Relaxed structures: Sr2RuNbO6

In Sr2RuNbO6, every Sr atom was replaced by Ca, Ba or Pb. Each began in the structure of Sr2RuNbO6, and the atoms and the lattice relaxed within its symmetry.

Ca2RuNbO6 (I4/m), held on the lattice of Sr2RuNbO6, spin-polarized, relaxed in PBE (Quantum ESPRESSO):
{"group": "I4/m", "cell": {"a": 5.642, "c": 8.046}, "sites": [["Ca", "4d", 0, 0.5, 0.25], ["Nb", "2a", 0, 0, 0], ["O", "4e", 0, 0, 0.2473], ["O", "8h", 0.1888, 0.6946, 0], ["Ru", "2b", 0, 0, 0.5]]}
